Relaxed structures: VFe

In VFe, every Fe atom was replaced by Mn or Ru. Each began in the structure of VFe, and the atoms and the lattice relaxed within its symmetry.

VFe (Pm-3m), spin-polarized, relaxed in PBE (VASP):
{"group": "Pm-3m", "cell": {"a": 2.879}, "sites": [["Fe", "1a", 0, 0, 0], ["V", "1b", 0.5, 0.5, 0.5]]}

VFe (Pm-3m), spin-polarized, relaxed in r2SCAN (GPAW) (doubtful):
{"group": "Pm-3m", "cell": {"a": 2.956}, "sites": [["Fe", "1a", 0, 0, 0], ["V", "1b", 0.5, 0.5, 0.5]]}

VMn (Pm-3m), relaxed in PBE (VASP):
{"group": "Pm-3m", "cell": {"a": 2.872}, "sites": [["Mn", "1a", 0, 0, 0], ["V", "1b", 0.5, 0.5, 0.5]]}

VMn (Pm-3m), relaxed in r2SCAN (GPAW):
{"group": "Pm-3m", "cell": {"a": 2.866}, "sites": [["Mn", "1a", 0, 0, 0], ["V", "1b", 0.5, 0.5, 0.5]]}

VRu (Pm-3m), spin-polarized, relaxed in PBE (VASP):
{"group": "Pm-3m", "cell": {"a": 3.008}, "sites": [["Ru", "1a", 0, 0, 0], ["V", "1b", 0.5, 0.5, 0.5]]}

VRu (Pm-3m), spin-polarized, relaxed in LDA (Quantum ESPRESSO):
{"group": "Pm-3m", "cell": {"a": 2.949}, "sites": [["Ru", "1a", 0, 0, 0], ["V", "1b", 0.5, 0.5, 0.5]]}

VRu (Pm-3m), spin-polarized, relaxed in r2SCAN (GPAW):
{"group": "Pm-3m", "cell": {"a": 3.008}, "sites": [["Ru", "1a", 0, 0, 0], ["V", "1b", 0.5, 0.5, 0.5]]}

VRu (Pm-3m), held on the lattice of VFe, relaxed in PBE (VASP):
{"group": "Pm-3m", "cell": {"a": 2.879}, "sites": [["Ru", "1a", 0, 0, 0], ["V", "1b", 0.5, 0.5, 0.5]]}

VRu (Pm-3m), held on the lattice of VFe, relaxed in LDA (Quantum ESPRESSO):
{"group": "Pm-3m", "cell": {"a": 2.807}, "sites": [["Ru", "1a", 0, 0, 0], ["V", "1b", 0.5, 0.5, 0.5]]}

VRu (Pm-3m), held on the lattice of VFe, relaxed in r2SCAN (GPAW):
{"group": "Pm-3m", "cell": {"a": 2.955}, "sites": [["Ru", "1a", 0, 0, 0], ["V", "1b", 0.5, 0.5, 0.5]]}
